Orthorhombic ThCoSn4 from first principles

This crystal was built from ThCoGa4 (Cmcm) by replacing Ga by Sn.

The geometry is from r2SCAN (our DFT code, 500 eV cutoff) under symmetry constraints. Single-point runs followed with AM05 (VASP). Values from PBEsol (our DFT code) and the machine-learned potential PET-OMat-S follow a separate relaxation.

Computing times, on virtual CPUs of a shared Intel Xeon (Granite Rapids) server
Method | k-points | One run
r2SCAN (our DFT code) | 8×5×8 | 3.2 min on 4 CPUs
r2SCAN (VASP) | 8×5×8 | not given
PBEsol (our DFT code) | 8×5×8 | 2.3 min on 2 CPUs
AM05 (VASP) | 8×5×8 | not given
r2SCAN (our DFT code, second run) | 8×5×8 | 2.5 min on 4 CPUs
PET-OMat-S | n/a | under 1 s on 1 CPU
One run is the wall time to compute the 12-atom cell from scratch, at fixed geometry with those k-points, plus any analysis of its bands, orbitals and charges, which differs between methods.

The properties listed below are for a state with no moment on Co. The density of states is a broadened average over interpolated bands, and can be 20% or more from the value at the Fermi level itself.

Property | r2SCAN | PBEsol | PET-OMat-S | AM05
Formation energy (eV/atom) | −0.204 | −0.333 | −0.263 | n/a
Volume per atom (Å³) | 23.40 | 22.55 | 23.54 | n/a
Bulk modulus (GPa) | n/a | 89 | 80 | n/a
Density of states within 0.4 eV of E_F (states/eV per atom) | 0.59 | 0.63 | n/a | 0.64
Shear modulus (GPa) | n/a | 29 | 27 | n/a
Debye temperature from elasticity (K) | n/a | 208 | 200 | n/a

It has no band gap in r2SCAN, and the states at the Fermi level are mainly Sn p and Co d.

At 0 K, PET-OMat-S finds no imaginary vibration in a supercell of 48 atoms.

data_ThCoSn4
_symmetry_space_group_name_H-M 'Cmcm'
_symmetry_Int_Tables_number 63
_cell_length_a 4.31
_cell_length_b 19.917
_cell_length_c 6.542
_cell_angle_alpha 90
_cell_angle_beta 90
_cell_angle_gamma 90
loop_
_atom_site_label
_atom_site_fract_x
_atom_site_fract_y
_atom_site_fract_z
Co1 0 0.1986 0.25
Sn1 0 0.5 0
Sn2 0 0.6963 0.0185
Sn3 0 0.074 0.25
Th1 0 0.1071 0.75